Relaxed structures from a DFT study of interstitial H in LiTaO3 (R3c)

They can include metastable forms and reference structures, such as a clean host or a free molecule. Learned potentials proposed many of the starting structures, and made any amorphous part.

A periodic cell (HLi16O48Ta16, charge +1), relaxed in r2SCAN:
81
Lattice="5.1374 -8.8982 0 -5.1374 -8.8982 0 -5.1374 -2.9661 -9.201" pbc="T T T"
Li -7.689 -16.282 -9.175
Li -5.126 -11.874 -9.166
Li -2.578 -16.313 -9.143
Ta -5.109 -14.806 -8.464
Ta -7.668 -10.403 -8.458
Ta -2.575 -10.429 -8.461
Ta -5.134 -5.987 -8.483
Li -5.065 -17.785 -7.862
O -4.2 -19.509 -7.512
O -4.087 -16.146 -7.519
O -6.748 -15.071 -7.486
O -1.603 -15.052 -7.476
O -4.467 -13.301 -7.48
O -6.687 -11.729 -7.489
O -1.553 -11.736 -7.495
O -4.209 -10.588 -7.481
O -7.039 -8.875 -7.476
O -4.084 -7.27 -7.512
O -4.431 -4.441 -7.493
O -1.839 -8.957 -7.375
Li -7.631 -13.392 -6.858
Li -2.554 -13.375 -6.844
Li -5.113 -8.895 -6.843
Ta -2.573 -16.347 -6.154
Ta 0.072 -11.975 -6.246
Ta -5.127 -11.861 -6.148
H -1.149 -9.755 -6.073
Ta -2.54 -7.411 -6.144
O -0.753 -10.286 -5.313
O -3.539 -17.645 -5.152
O -3.188 -14.786 -5.202
O -6.14 -13.189 -5.192
O -0.977 -13.177 -5.196
O -3.488 -12.072 -5.17
O -5.772 -10.338 -5.183
O -3.555 -8.738 -5.192
O -6.045 -7.621 -5.189
O -3.205 -5.876 -5.197
O -3.506 -3.149 -5.165
O -0.933 -7.583 -5.113
Li -5.113 -14.804 -4.569
Li 2.571 -10.386 -4.554
Li -5.134 -5.938 -4.617
Li -2.645 -10.409 -4.441
Ta -2.556 -13.353 -3.866
Ta -5.128 -8.889 -3.869
Ta 0.04 -8.847 -3.85
Ta -2.547 -4.462 -3.85
O -1.619 -17.995 -2.872
O -1.553 -14.678 -2.891
O -4.195 -13.566 -2.886
O 0.941 -13.539 -2.877
O -1.9 -11.826 -2.9
O -4.107 -10.218 -2.906
O 1.01 -10.227 -2.919
O -1.604 -9.128 -2.892
O -4.457 -7.376 -2.881
O 0.687 -7.371 -2.862
O -1.552 -5.768 -2.873
O -1.899 -2.92 -2.897
Li -5.107 -11.852 -2.287
Li 0.021 -11.845 -2.265
Li -2.531 -7.45 -2.267
Li 2.606 -7.421 -2.24
Ta 0.018 -14.829 -1.6
Ta -2.552 -10.39 -1.565
Ta 2.59 -10.399 -1.578
Ta 0.029 -5.933 -1.548
O -0.979 -16.124 -0.555
O -3.562 -11.711 -0.609
O 1.573 -11.701 -0.608
O -0.909 -10.597 -0.585
O -3.185 -8.851 -0.612
O 1.939 -8.853 -0.599
O -0.986 -7.26 -0.596
O -0.648 -4.413 -0.587
O -0.918 -1.698 -0.579
O -0.621 -13.345 -0.536
O -3.523 -6.134 -0.522
O 1.658 -6.123 -0.547
Li -5.113 -8.896 -0.089

A periodic cell (HLi16O48Ta16, charge -1), relaxed in r2SCAN:
81
Lattice="5.1374 -8.8982 0 -5.1374 -8.8982 0 -5.1374 -2.9661 -9.201" pbc="T T T"
Li -5.142 -11.847 -9.176
Li -7.686 -7.422 -9.171
Li -2.581 -7.435 -9.177
Li 0.001 -11.865 -9.009
Ta -5.144 -14.833 -8.487
Ta -7.731 -10.4 -8.453
Ta -2.549 -10.396 -8.452
Ta -5.141 -5.906 -8.449
O -1.937 -8.804 -7.556
O -4.18 -19.513 -7.472
O -4.161 -16.172 -7.522
O -1.682 -15.067 -7.545
O -6.791 -15.005 -7.526
O -4.465 -13.307 -7.53
O -6.665 -11.715 -7.542
O -1.567 -11.658 -7.464
O -4.212 -10.575 -7.514
O -7.057 -8.861 -7.519
O -4.152 -7.255 -7.51
O -4.536 -4.423 -7.467
Li -2.503 -13.34 -6.875
Li -0.028 -8.961 -6.886
Li -5.14 -8.899 -6.884
Li -2.617 -4.398 -6.872
Ta -2.587 -16.321 -6.186
Ta -5.127 -11.881 -6.188
Ta -2.564 -7.404 -6.189
Ta -0.003 -11.861 -5.947
O -1.132 -13.34 -5.352
O -0.719 -10.138 -5.369
O -3.296 -3.204 -5.354
O -3.563 -17.658 -5.218
O -3.274 -14.83 -5.204
O -6.07 -13.214 -5.199
O -3.482 -12.055 -5.214
O -5.765 -10.34 -5.223
O -3.569 -8.721 -5.216
O -6.077 -7.627 -5.216
O -0.937 -7.545 -5.198
O -3.231 -5.879 -5.225
Li -0.017 -14.842 -4.587
Li -2.572 -10.354 -4.582
Li -2.546 -1.498 -4.577
Li -0.002 -5.934 -4.514
H -0.007 -11.853 -4.246
Ta -2.581 -13.369 -3.905
Ta -5.143 -8.901 -3.885
Ta -0.013 -8.884 -3.907
Ta -2.553 -4.449 -3.906
O -1.641 -17.99 -2.912
O -1.55 -14.668 -2.924
O -4.224 -13.566 -2.933
O 0.967 -13.584 -2.906
O -1.981 -11.847 -2.901
O -4.148 -10.221 -2.912
O 1.007 -10.159 -2.899
O -1.655 -9.129 -2.93
O -4.484 -7.374 -2.92
O 0.632 -7.36 -2.938
O -1.56 -5.769 -2.93
O -1.937 -2.9 -2.931
Li -0.013 -11.874 -2.35
Li -2.547 -7.411 -2.254
Li -0.005 -2.989 -2.252
Li 2.545 -7.402 -2.249
Ta 0.007 -14.843 -1.58
Ta -2.579 -10.39 -1.578
Ta 2.568 -10.377 -1.578
Ta -0.003 -5.934 -1.568
O -0.988 -16.153 -0.602
O -0.636 -13.297 -0.635
O -3.581 -11.702 -0.6
O 1.57 -11.701 -0.621
O -0.926 -10.587 -0.625
O -3.221 -8.861 -0.611
O 1.935 -8.842 -0.607
O -1.009 -7.263 -0.636
O -3.491 -6.146 -0.602
O 1.649 -6.14 -0.636
O -0.648 -4.397 -0.635
O -0.928 -1.676 -0.602

A periodic cell (HLi16O48Ta16, atomic moments summing to 0.7 μB), relaxed in r2SCAN:
81
Lattice="5.1374 -8.8982 0 -5.1374 -8.8982 0 -5.1374 -2.9661 -9.201" pbc="T T T"
Li -2.568 -16.311 -9.168
Li -5.14 -11.868 -9.172
Li -2.564 -7.422 -9.17
Li 0.002 -11.865 -9.119
Ta -5.143 -14.833 -8.467
Ta -7.714 -10.388 -8.478
Ta -2.568 -10.387 -8.477
Ta -5.143 -5.928 -8.476
O -4.211 -19.5 -7.515
O -4.144 -16.16 -7.515
O -6.791 -15.027 -7.519
O -1.658 -15.046 -7.527
O -4.484 -13.297 -7.524
O -6.695 -11.704 -7.522
O -1.561 -11.691 -7.51
O -4.213 -10.586 -7.517
O -7.065 -8.853 -7.521
O -1.931 -8.836 -7.532
O -4.142 -7.25 -7.512
O -4.51 -4.399 -7.517
Li -2.541 -13.345 -6.87
Li -5.141 -8.9 -6.873
Li -0.014 -8.929 -6.875
Li -2.594 -4.428 -6.869
Ta -2.575 -16.319 -6.182
Ta -5.135 -11.872 -6.182
Ta -2.57 -7.417 -6.182
Ta -0.003 -11.867 -6.138
O -1.055 -13.254 -5.29
O -0.676 -10.253 -5.298
O -3.41 -3.183 -5.292
O -3.569 -17.644 -5.214
O -3.234 -14.797 -5.216
O -6.115 -13.198 -5.209
O -3.489 -12.065 -5.212
O -5.775 -10.332 -5.225
O -3.572 -8.734 -5.217
O -6.065 -7.623 -5.217
O -0.928 -7.593 -5.209
O -3.218 -5.881 -5.221
Li -0.007 -14.847 -4.579
Li -2.579 -10.365 -4.574
Li 0.001 -5.934 -4.553
Li -2.549 -1.486 -4.575
H 0.001 -11.86 -4.174
Ta -2.59 -13.361 -3.887
Ta -5.143 -8.901 -3.882
Ta -0.006 -8.878 -3.886
Ta -2.554 -4.462 -3.886
O -1.652 -18.001 -2.923
O -1.565 -14.666 -2.921
O -4.225 -13.553 -2.917
O 0.93 -13.542 -2.923
O -1.922 -11.83 -2.925
O -4.136 -10.221 -2.92
O 0.986 -10.214 -2.918
O -1.649 -9.111 -2.927
O -4.493 -7.362 -2.928
O 0.646 -7.36 -2.922
O -1.567 -5.777 -2.913
O -1.932 -2.912 -2.931
Li -2.57 -7.422 -2.262
Li 2.567 -7.414 -2.26
Li -0.007 -2.965 -2.264
Li -0.005 -11.87 -2.151
Ta 0.001 -14.836 -1.586
Ta -2.572 -10.388 -1.586
Ta 2.566 -10.385 -1.585
Ta -0.002 -5.935 -1.565
O -1.002 -16.146 -0.618
O -0.635 -13.293 -0.627
O -3.577 -11.704 -0.619
O 1.56 -11.701 -0.619
O -0.924 -10.594 -0.62
O -3.205 -8.853 -0.626
O 1.929 -8.844 -0.626
O -0.999 -7.261 -0.618
O -3.491 -6.142 -0.619
O 1.647 -6.132 -0.617
O -0.65 -4.401 -0.622
O -0.931 -1.691 -0.619

A periodic cell (HLi16O48Ta16, charge +1), relaxed in r2SCAN:
81
Lattice="5.1374 -8.8982 0 -5.1374 -8.8982 0 -5.1374 -2.9661 -9.201" pbc="T T T"
Li -2.574 -16.304 -9.152
Li -5.154 -11.829 -9.172
Li 0.002 -11.841 -9.149
Li -2.613 -7.393 -9.11
Ta -2.573 -10.368 -8.456
Ta -5.152 -14.808 -8.42
Ta -7.714 -10.353 -8.427
Ta -5.148 -5.905 -8.431
O -4.214 -19.46 -7.465
O -4.146 -16.133 -7.469
O -1.642 -15.013 -7.453
O -4.473 -13.286 -7.461
O -6.697 -11.681 -7.482
O -1.556 -11.677 -7.494
O -4.204 -10.574 -7.467
O -7.058 -8.825 -7.478
O -1.921 -8.832 -7.483
O -4.125 -7.225 -7.47
O -4.487 -4.383 -7.469
O -6.788 -14.996 -7.431
Li -5.135 -8.869 -6.914
Li -2.576 -4.387 -6.86
Li -2.535 -13.33 -6.819
Li -0.001 -8.883 -6.812
Ta -5.128 -11.896 -6.171
Ta -2.583 -16.297 -6.137
Ta -0.014 -11.836 -6.149
Ta -2.565 -7.431 -6.145
O -3.572 -17.624 -5.173
O -3.214 -14.766 -5.166
O -6.164 -13.183 -5.191
O -1.046 -13.144 -5.201
O -3.517 -12.043 -5.153
O -5.822 -10.342 -5.18
O -0.634 -10.31 -5.173
O -3.58 -8.75 -5.188
O -6.068 -7.614 -5.166
O -0.925 -7.61 -5.169
O -3.505 -3.198 -5.175
O -3.271 -5.981 -5.035
Li -0.149 -14.757 -4.697
Li -2.545 -10.37 -4.523
Li 2.498 -10.392 -4.538
Li -0.01 -5.927 -4.523
Ta -5.198 -9.01 -3.928
Ta -2.583 -13.322 -3.831
Ta 0.001 -8.871 -3.83
Ta -2.561 -4.413 -3.822
H -3.822 -6.856 -3.711
O -4.347 -7.319 -2.99
O -1.531 -14.646 -2.903
O -4.219 -13.527 -2.864
O -1.926 -11.794 -2.872
O -4.146 -10.194 -2.867
O 1.024 -10.194 -2.879
O -1.637 -9.095 -2.862
O 0.647 -7.34 -2.874
O -1.569 -5.747 -2.858
O -1.915 -2.884 -2.875
O -1.615 -17.954 -2.846
O 0.937 -13.509 -2.832
Li 2.585 -7.383 -2.253
Li -0.003 -11.806 -2.246
Li 0 -2.949 -2.189
Li -2.462 -7.442 -2.085
Ta -0.018 -14.753 -1.52
Ta -2.571 -10.368 -1.529
Ta 2.56 -10.366 -1.52
Ta 0.001 -5.904 -1.534
O -0.988 -16.137 -0.621
O -3.58 -11.68 -0.572
O 1.554 -11.681 -0.563
O -0.929 -10.575 -0.555
O -3.207 -8.818 -0.585
O 1.914 -8.826 -0.576
O -1.014 -7.228 -0.579
O -3.509 -6.113 -0.565
O 1.648 -6.111 -0.567
O -0.643 -4.377 -0.567
O -0.93 -1.667 -0.561
O -0.674 -13.278 -0.547

A periodic cell (HLi16O48Ta16, charge +1), relaxed in r2SCAN:
81
Lattice="5.1374 -8.8982 0 -5.1374 -8.8982 0 -5.1374 -2.9661 -9.201" pbc="T T T"
Li -7.685 -16.303 -9.186
Li -2.601 -16.32 -9.175
Li -5.13 -11.859 -9.166
Ta -5.135 -14.811 -8.484
Ta -7.714 -10.382 -8.473
Ta -2.562 -10.378 -8.469
Ta -5.146 -5.971 -8.529
O -4.218 -19.455 -7.46
O -4.117 -16.137 -7.531
O -6.767 -15.041 -7.515
O -1.619 -15.036 -7.507
O -4.487 -13.285 -7.532
O -6.707 -11.705 -7.521
O -1.535 -11.695 -7.512
O -4.205 -10.579 -7.507
O -7.059 -8.853 -7.512
O -1.898 -8.856 -7.512
O -4.117 -7.253 -7.543
O -4.432 -4.434 -7.537
Li -5.118 -17.727 -6.925
Li -7.634 -13.376 -6.858
Li -2.575 -13.34 -6.885
Li -5.129 -8.9 -6.863
Ta 0.065 -11.987 -6.273
Ta -2.57 -16.322 -6.194
Ta -5.145 -11.855 -6.185
Ta -2.575 -7.417 -6.194
O -3.608 -17.655 -5.248
O -3.22 -14.784 -5.219
O -6.134 -13.192 -5.229
O -0.991 -13.208 -5.247
O -3.498 -12.08 -5.225
O -5.783 -10.33 -5.216
O -3.607 -8.717 -5.246
O -0.918 -7.681 -5.225
O -6.08 -7.61 -5.203
O -3.185 -5.889 -5.219
O -3.479 -3.18 -5.217
O -0.725 -10.523 -4.997
Li 2.557 -10.392 -4.58
Li -2.781 -10.333 -4.625
Li -5.117 -5.937 -4.553
Li -0.023 -5.91 -4.61
H -1.035 -11.094 -4.194
Ta -2.577 -13.372 -3.902
Ta -5.16 -8.874 -3.88
Ta -2.553 -4.444 -3.874
Ta 0.038 -8.828 -3.842
O -1.841 -11.764 -3.025
O -4.105 -10.202 -2.955
O -1.643 -17.988 -2.901
O -1.557 -14.654 -2.919
O 0.945 -13.554 -2.91
O -4.184 -13.528 -2.89
O 1.014 -10.201 -2.907
O -1.61 -9.059 -2.887
O -4.486 -7.357 -2.922
O 0.701 -7.341 -2.897
O -1.531 -5.772 -2.928
O -1.907 -2.91 -2.92
Li -5.117 -11.831 -2.32
Li -2.571 -7.394 -2.271
Li 0.051 -11.883 -2.184
Li 2.615 -7.403 -2.223
Ta 0.003 -14.822 -1.58
Ta -2.557 -10.362 -1.6
Ta 2.567 -10.379 -1.579
Ta 0.008 -5.929 -1.566
O -3.562 -11.706 -0.664
O -1.007 -16.146 -0.628
O -0.637 -13.286 -0.629
O 1.57 -11.708 -0.626
O -0.92 -10.586 -0.626
O -3.215 -8.857 -0.612
O 1.94 -8.851 -0.602
O -1.001 -7.238 -0.605
O -3.496 -6.144 -0.603
O 1.644 -6.128 -0.594
O -0.666 -4.4 -0.619
O -0.913 -1.68 -0.609
Li -5.158 -8.887 -0.077

A periodic cell (HLi38O114Ta38, charge +1), relaxed in r2SCAN:
191
Lattice="7.706 10.3812 4.6005 12.8434 -1.483 -4.6005 -5.1374 11.8642 -4.6005" pbc="T T T"
O 8.378 8.916 -7.535
O 6.131 10.516 -7.531
O 8.621 11.637 -7.548
Li 5.119 8.885 -6.868
Li 10.314 8.875 -6.864
Ta 7.758 10.263 -6.278
Ta 10.266 5.937 -6.185
Ta 2.56 10.375 -6.176
Ta 10.249 14.808 -6.171
H 6.546 12.479 -6.081
O 6.932 11.949 -5.331
O 12.203 2.976 -5.173
O 9.267 4.615 -5.221
O 6.786 5.721 -5.216
O 11.915 5.725 -5.22
O 4.502 7.468 -5.226
O 9.625 7.476 -5.233
O 1.56 9.054 -5.218
O 6.713 9.071 -5.222
O 11.831 9.065 -5.22
O -0.92 10.178 -5.216
O 4.207 10.173 -5.216
O 9.329 10.196 -5.214
O 1.921 11.912 -5.218
O 12.198 11.912 -5.215
O 4.131 13.51 -5.216
O 9.279 13.502 -5.177
O 11.911 14.615 -5.222
O 9.623 16.355 -5.219
O 11.837 17.954 -5.217
O 6.754 14.656 -5.149
Li 10.264 2.996 -4.597
Li 2.573 7.417 -4.564
Li 7.705 7.408 -4.552
Li 12.843 7.427 -4.566
Li 0.003 11.863 -4.564
Li 10.261 11.864 -4.567
Li 7.703 16.339 -4.554
Li 12.821 16.299 -4.569
Li 5.055 11.838 -4.471
Ta 10.244 -0.037 -3.89
Ta 7.71 4.442 -3.873
Ta 12.845 4.48 -3.884
Ta 0.004 8.909 -3.869
Ta 5.136 8.898 -3.877
Ta 10.274 8.893 -3.867
Ta -2.542 13.328 -3.882
Ta 2.56 13.342 -3.884
Ta 12.833 13.349 -3.876
Ta 7.726 13.406 -3.864
Ta 15.389 17.738 -3.926
Ta 10.269 17.789 -3.875
Li 12.891 1.497 -3.291
O 8.613 -0.207 -2.918
O 5.775 1.536 -2.923
O 3.56 3.128 -2.914
O 8.732 3.115 -2.93
O 13.863 3.139 -2.948
O 6.059 4.241 -2.916
O 11.202 4.22 -2.917
O 3.212 5.982 -2.921
O 8.351 5.974 -2.915
O 13.49 5.99 -2.918
O 1.003 7.581 -2.92
O 6.142 7.578 -2.922
O 11.273 7.573 -2.921
O -1.647 8.688 -2.92
O 3.492 8.692 -2.92
O 8.624 8.688 -2.922
O 13.762 8.694 -2.919
O 0.65 10.434 -2.914
O 5.779 10.434 -2.926
O 10.91 10.431 -2.924
O 16.056 10.429 -2.912
O -1.565 12.006 -2.916
O 3.571 12.028 -2.921
O 8.684 12.015 -2.945
O 13.846 12.033 -2.911
O 0.915 13.145 -2.918
O 6.071 13.127 -2.917
O 11.19 13.143 -2.916
O 16.333 13.14 -2.914
O -1.934 14.861 -2.907
O 3.215 14.879 -2.921
O 8.363 14.886 -2.899
O 13.486 14.883 -2.923
O 1.002 16.47 -2.922
O 6.142 16.481 -2.912
O 11.278 16.475 -2.914
O 16.411 16.465 -2.929
O 3.487 17.589 -2.917
O 8.622 17.59 -2.916
O 13.768 17.592 -2.922
O 10.909 19.328 -2.922
O 10.974 1.438 -2.822
Li 7.704 1.485 -2.262
Li 0.001 5.945 -2.266
Li 5.137 5.935 -2.263
Li 10.274 5.928 -2.26
Li 15.41 5.924 -2.256
Li 2.573 10.384 -2.258
Li 7.7 10.378 -2.268
Li 12.837 10.387 -2.265
Li -0.01 14.832 -2.258
Li 5.144 14.825 -2.272
Li 10.285 14.835 -2.253
Li 15.406 14.822 -2.256
Li 7.704 19.282 -2.264
Ta -0.004 2.969 -1.628
Ta 5.137 2.973 -1.584
Ta 10.282 2.98 -1.563
Ta 2.57 7.421 -1.579
Ta 7.703 7.408 -1.574
Ta 12.843 7.424 -1.57
Ta 17.978 7.395 -1.59
Ta 0.006 11.868 -1.568
Ta 5.143 11.87 -1.57
Ta 10.262 11.865 -1.584
Ta 15.409 11.861 -1.573
Ta 2.57 16.286 -1.597
Ta 7.697 16.336 -1.556
Ta 12.848 16.311 -1.575
Ta 5.143 20.757 -1.58
O 1.926 0.049 -0.632
O 4.124 1.645 -0.624
O 1.598 2.766 -0.566
O 6.778 2.76 -0.619
O 4.485 4.497 -0.619
O 9.621 4.502 -0.619
O 1.552 6.098 -0.633
O 6.697 6.092 -0.62
O 11.833 6.097 -0.622
O 4.212 7.206 -0.616
O 9.35 7.211 -0.615
O 14.486 7.206 -0.616
O 7.057 8.945 -0.618
O 17.336 8.942 -0.623
O 1.926 8.95 -0.62
O 12.194 8.952 -0.622
O 4.134 10.546 -0.615
O 9.263 10.542 -0.624
O 14.406 10.541 -0.617
O 19.556 10.572 -0.586
O 1.649 11.661 -0.613
O 6.784 11.659 -0.612
O 11.906 11.655 -0.622
O 17.063 11.66 -0.6
O 4.49 13.403 -0.624
O 9.624 13.4 -0.625
O 14.77 13.393 -0.614
O 1.563 14.99 -0.619
O 6.701 14.997 -0.616
O 11.84 14.992 -0.616
O 4.21 16.111 -0.616
O 9.351 16.116 -0.614
O 1.91 17.837 -0.628
O 7.052 17.856 -0.612
O 4.132 19.433 -0.626
O 1.65 20.551 -0.624
Li 2.552 4.459 0.036
Li 7.699 4.452 0.034
Li 5.133 8.896 0.032
Li 10.271 8.901 0.033
Li 15.398 8.889 0.036
Li 2.567 13.349 0.044
Li 7.703 13.349 0.015
Li 12.84 13.341 0.031
Li 5.138 17.799 0.037
Ta 5.122 5.923 0.725
Ta 10.271 5.936 0.727
Ta 2.569 10.382 0.726
Ta 7.702 10.369 0.717
Ta 12.837 10.384 0.723
Ta 5.125 14.839 0.718
Ta 10.279 14.835 0.718
O 3.49 5.719 1.69
O 5.78 7.462 1.679
O 10.921 7.465 1.679
O 3.57 9.055 1.684
O 8.709 9.059 1.681
O 13.839 9.061 1.683
O 6.06 10.177 1.69
O 11.192 10.171 1.679
O 8.355 11.91 1.681
O 6.13 13.503 1.676
O 8.62 14.634 1.68
O 5.782 16.359 1.687
Li 7.706 7.414 2.317
Li 5.131 11.861 2.334
Li 10.276 11.853 2.333
Li 7.713 10.385 4.525

A periodic cell (HLi38O114Ta38, charge -1), relaxed in r2SCAN:
191
Lattice="7.706 10.3812 4.6005 12.8434 -1.483 -4.6005 -5.1374 11.8642 -4.6005" pbc="T T T"
Li 7.706 10.377 -9.164
O 8.352 8.949 -7.524
O 6.138 10.534 -7.519
O 8.619 11.659 -7.526
Li 10.277 8.903 -6.864
Li 7.709 13.345 -6.864
Li 5.138 8.897 -6.844
Ta 10.268 5.938 -6.18
Ta 2.572 10.367 -6.169
Ta 7.7 10.374 -6.17
Ta 10.281 14.83 -6.185
O 12.128 2.968 -5.208
O 9.264 4.61 -5.226
O 6.781 5.727 -5.219
O 11.903 5.738 -5.206
O 4.489 7.461 -5.2
O 9.629 7.472 -5.225
O 1.575 9.054 -5.198
O 6.708 9.06 -5.224
O 11.846 9.075 -5.222
O -0.921 10.176 -5.226
O 4.217 10.166 -5.208
O 9.356 10.181 -5.223
O 1.93 11.906 -5.219
O 7.066 11.917 -5.22
O 12.189 11.933 -5.227
O 4.139 13.502 -5.22
O 9.276 13.509 -5.221
O 6.79 14.625 -5.223
O 11.926 14.631 -5.22
O 9.634 16.362 -5.229
O 11.845 17.956 -5.224
Li 10.243 2.959 -4.554
Li 7.704 7.42 -4.562
Li 12.841 7.442 -4.583
Li -0.001 11.857 -4.562
Li 5.144 11.855 -4.561
Li 10.275 11.867 -4.563
Li 7.712 16.311 -4.561
Li 12.846 16.315 -4.561
Li 2.572 7.415 -4.394
Ta 10.273 -0.01 -3.877
Ta 7.702 4.447 -3.878
Ta 12.832 4.424 -3.908
Ta 10.276 8.909 -3.877
Ta -2.577 13.341 -3.877
Ta 2.573 13.343 -3.878
Ta 7.714 13.349 -3.877
Ta 12.838 13.354 -3.878
Ta 10.276 17.795 -3.886
Ta 15.408 17.8 -3.877
Ta 0.019 8.886 -3.839
Ta 5.12 8.888 -3.84
O 8.628 -0.215 -2.917
O 5.79 1.523 -2.926
O 10.917 1.516 -2.913
O 3.575 3.112 -2.916
O 8.7 3.119 -2.918
O 13.857 3.129 -2.927
O 6.056 4.247 -2.918
O 11.178 4.217 -2.934
O 3.181 5.958 -2.855
O 8.37 5.974 -2.93
O 13.435 5.952 -2.913
O 1.002 7.616 -2.854
O 6.181 7.569 -2.935
O 11.276 7.582 -2.92
O -1.659 8.697 -2.917
O 3.527 8.673 -2.857
O 8.64 8.695 -2.916
O 13.764 8.68 -2.93
O 5.794 10.438 -2.918
O 10.926 10.437 -2.927
O 0.632 10.467 -2.937
O 16.046 10.459 -2.935
O -1.573 12.032 -2.915
O 3.571 12.019 -2.916
O 8.712 12.023 -2.922
O 13.836 12.035 -2.911
O 6.064 13.15 -2.925
O 11.194 13.148 -2.92
O 0.919 13.16 -2.929
O 16.334 13.153 -2.92
O -1.927 14.872 -2.921
O 3.226 14.874 -2.92
O 8.358 14.881 -2.917
O 13.483 14.883 -2.918
O 1.035 16.47 -2.932
O 6.149 16.477 -2.915
O 11.276 16.473 -2.92
O 16.407 16.473 -2.923
O 3.506 17.595 -2.913
O 8.631 17.592 -2.922
O 13.762 17.594 -2.916
O 10.922 19.325 -2.922
Li 15.408 5.925 -2.358
Li 7.707 1.472 -2.259
Li 0.05 5.934 -2.272
Li 10.289 5.922 -2.271
Li 5.11 5.971 -2.271
Li 2.547 10.337 -2.276
Li 7.712 10.376 -2.263
Li 12.843 10.378 -2.264
Li 0.002 14.844 -2.271
Li 5.147 14.834 -2.259
Li 15.405 14.834 -2.259
Li 10.277 14.829 -2.243
Li 7.707 19.277 -2.243
Ta -0.018 2.96 -1.578
Ta 5.138 2.954 -1.581
Ta 10.28 2.963 -1.582
Ta 7.722 7.399 -1.578
Ta 12.845 7.409 -1.584
Ta 17.979 7.417 -1.583
Ta 0.009 11.883 -1.578
Ta 5.149 11.867 -1.58
Ta 10.276 11.874 -1.569
Ta 15.41 11.862 -1.582
Ta 2.572 16.317 -1.582
Ta 7.719 16.32 -1.568
Ta 12.834 16.318 -1.568
Ta 5.15 20.757 -1.569
Ta 2.57 7.416 -1.347
O 4.415 7.165 -0.751
O 1.867 9.142 -0.754
O 1.432 5.944 -0.75
O 1.921 0.046 -0.623
O 4.132 1.636 -0.622
O 1.634 2.754 -0.622
O 6.79 2.75 -0.627
O 4.496 4.474 -0.607
O 9.641 4.492 -0.616
O 6.782 6.052 -0.605
O 11.849 6.087 -0.618
O 9.379 7.209 -0.627
O 14.494 7.209 -0.626
O 7.078 8.936 -0.622
O 12.202 8.944 -0.623
O 17.332 8.944 -0.619
O 9.281 10.538 -0.621
O 14.411 10.537 -0.622
O 19.538 10.52 -0.625
O 4.159 10.554 -0.604
O 1.646 11.745 -0.606
O 6.797 11.657 -0.624
O 11.928 11.655 -0.62
O 17.053 11.652 -0.616
O 4.502 13.404 -0.628
O 9.633 13.393 -0.626
O 14.765 13.396 -0.621
O 1.569 15.001 -0.615
O 6.71 14.996 -0.617
O 11.837 14.997 -0.606
O 4.222 16.111 -0.62
O 9.357 16.114 -0.599
O 1.925 17.847 -0.623
O 7.074 17.848 -0.608
O 4.134 19.438 -0.618
O 1.648 20.557 -0.622
Li 2.553 4.432 0.015
Li 7.73 4.421 0.046
Li 5.165 8.887 0.02
Li 10.281 8.897 0.037
Li 15.412 8.895 0.039
Li 7.716 13.347 0.039
Li 12.837 13.346 0.039
Li 2.584 13.379 0.046
Li 5.144 17.803 0.039
H 2.57 7.42 0.365
Ta 5.165 5.933 0.693
Ta 10.285 5.934 0.723
Ta 2.556 10.403 0.692
Ta 7.717 10.375 0.724
Ta 12.844 10.374 0.723
Ta 5.14 14.834 0.722
Ta 10.277 14.851 0.761
O 3.54 5.692 1.685
O 5.775 7.471 1.67
O 10.929 7.464 1.68
O 8.715 9.049 1.676
O 3.578 9.12 1.688
O 13.847 9.052 1.685
O 6.068 10.174 1.68
O 11.196 10.174 1.677
O 8.35 11.901 1.684
O 6.127 13.494 1.672
O 8.603 14.593 1.665
O 5.789 16.362 1.683
Li 7.706 7.417 2.337
Li 5.125 11.856 2.33
Li 10.27 11.861 2.337
